Relaxed structures: Ir3Co7

The amount of Ni in Ir3Co7 was varied, by putting it in place of one Co atom (site 6 of 7) in cells of 30 and 10 atoms. In each cell the atoms and the lattice relaxed.

Ir3Co7 (P3m1), spin-polarized, relaxed in PBEsol (VASP):
{"group": "P3m1", "cell": {"a": 2.6, "c": 20.15}, "sites": [["Co", "1b", "1/3", "2/3", 0.0638], ["Co", "1b", "1/3", "2/3", 0.2535], ["Co", "1b", "1/3", "2/3", 0.4435], ["Co", "1c", "2/3", "1/3", 0.158], ["Co", "1c", "2/3", "1/3", 0.3483], ["Co", "1c", "2/3", "1/3", 0.538], ["Co", "1c", "2/3", "1/3", 0.7449], ["Ir", "1b", "1/3", "2/3", 0.6418], ["Ir", "1b", "1/3", "2/3", 0.8473], ["Ir", "1c", "2/3", "1/3", 0.9609]]}

Ni substituting for Co (site 6 of 7) in Ir3Co7 (P3m1), 4.76% Ni, spin-polarized, relaxed in PBEsol (VASP):
{"group": "P31m", "cell": {"a": 4.502, "c": 20.176}, "sites": [["Co", "1a", 0, 0, 0.158], ["Co", "1a", 0, 0, 0.3477], ["Co", "1a", 0, 0, 0.745], ["Co", "2b", "1/3", "2/3", 0.1582], ["Co", "2b", "1/3", "2/3", 0.3486], ["Co", "2b", "1/3", "2/3", 0.5372], ["Co", "2b", "1/3", "2/3", 0.7451], ["Co", "3c", 0, 0.6666, 0.443], ["Co", "3c", 0, 0.6666, 0.064], ["Co", "3c", 0, "2/3", 0.2534], ["Ir", "1a", 0, 0, 0.9609], ["Ir", "2b", "1/3", "2/3", 0.9611], ["Ir", "3c", 0, 0.6662, 0.642], ["Ir", "3c", 0, 0.6666, 0.8475], ["Ni", "1a", 0, 0, 0.538]]}

Ni substituting for Co (site 6 of 7) in Ir3Co7 (P3m1), 14.3% Ni, spin-polarized, relaxed in PBEsol (VASP):
10
Lattice="2.6007 0 0 -1.3004 2.2523 0 0 0 20.1609" pbc="T T T"
Co 0 1.502 1.288
Co 1.3 0.751 3.186
Co 0 1.502 5.103
Co 1.3 0.751 7.025
Co 0 1.502 8.919
Ni 1.3 0.751 10.842
Ir 0 1.502 12.962
Co 1.3 0.751 15.019
Ir 0 1.502 17.085
Ir 1.3 0.751 19.375
